Relaxed structures: CrMoCN

One point defect at a time was put into CrMoCN: Mo vacancy (next to 6 C); N interstitial. The perfect cell has 32 atoms. Its lattice was held, and the atoms relaxed.

A neutral Mo vacancy (next to 6 C) in CrMoCN (P-3m1), 32-atom cell, relaxed in r2SCAN:
{"group": "P-3m1", "cell": {"a": 5.554, "c": 10.925}, "sites": [["C", "2d", "1/3", "2/3", 0.8624], ["C", "6i", 0.1665, 0.3329, 0.1362], ["Cr", "2c", 0, 0, 0.2501], ["Cr", "6i", 0.0023, 0.5012, 0.2502], ["Mo", "1b", 0, 0, 0.5], ["Mo", "3e", 0, 0.5, 0], ["Mo", "3f", 0, 0.5, 0.5], ["N", "2d", "1/3", "2/3", 0.6328], ["N", "6i", 0.1669, 0.3338, 0.3654]]}

A neutral Mo vacancy (next to 6 C) in CrMoCN (P-3m1), 32-atom cell, relaxed in PBEsol:
{"group": "P-3m1", "cell": {"a": 5.521, "c": 10.869}, "sites": [["C", "2d", "1/3", "2/3", 0.8631], ["C", "6i", 0.1657, 0.3315, 0.1356], ["Cr", "2c", 0, 0, 0.2508], ["Cr", "6i", 0.0021, 0.5011, 0.2505], ["Mo", "1b", 0, 0, 0.5], ["Mo", "3e", 0, 0.5, 0], ["Mo", "3f", 0, 0.5, 0.5], ["N", "2d", "1/3", "2/3", 0.6329], ["N", "6i", 0.167, 0.3339, 0.3656]]}

A neutral N interstitial in CrMoCN (P-3m1), 32-atom cell, relaxed in r2SCAN:
{"group": "P3m1", "cell": {"a": 5.554, "c": 10.925}, "sites": [["C", "1a", 0, 0, 0.1242], ["C", "1c", "2/3", "1/3", 0.8629], ["C", "3d", 0.0031, 0.5016, 0.1323], ["C", "3d", 0.1672, 0.3344, 0.8624], ["Cr", "1b", "1/3", "2/3", 0.2501], ["Cr", "1b", "1/3", "2/3", 0.7502], ["Cr", "3d", 0.33, 0.165, 0.7518], ["Cr", "3d", 0.3469, 0.1735, 0.2401], ["Mo", "1b", "1/3", "2/3", 0.4997], ["Mo", "1b", "1/3", "2/3", 0.999], ["Mo", "3d", 0.3333, 0.1667, 0.9966], ["Mo", "3d", 0.3661, 0.1831, 0.5099], ["N", "1a", 0, 0, 0.3149], ["N", "1a", 0, 0, 0.433], ["N", "1c", "2/3", "1/3", 0.6459], ["N", "3d", 0.1674, 0.3349, 0.6359], ["N", "3d", 0.5009, 0.0018, 0.3666]]}

A neutral N interstitial in CrMoCN (P-3m1), 32-atom cell, relaxed in PBEsol:
{"group": "P3m1", "cell": {"a": 5.521, "c": 10.869}, "sites": [["C", "1a", 0, 0, 0.1251], ["C", "1c", "2/3", "1/3", 0.8631], ["C", "3d", 0.0034, 0.5017, 0.1318], ["C", "3d", 0.1672, 0.3345, 0.8628], ["Cr", "1b", "1/3", "2/3", 0.2506], ["Cr", "1b", "1/3", "2/3", 0.7499], ["Cr", "3d", 0.3298, 0.1649, 0.7513], ["Cr", "3d", 0.3485, 0.1743, 0.2409], ["Mo", "1b", "1/3", "2/3", 0.4998], ["Mo", "1b", "1/3", "2/3", 0.9985], ["Mo", "3d", 0.3334, 0.1667, 0.9967], ["Mo", "3d", 0.3636, 0.1818, 0.51], ["N", "1a", 0, 0, 0.3138], ["N", "1a", 0, 0, 0.4319], ["N", "1c", "2/3", "1/3", 0.6459], ["N", "3d", 0.1675, 0.335, 0.6359], ["N", "3d", 0.5008, 0.0016, 0.3667]]}
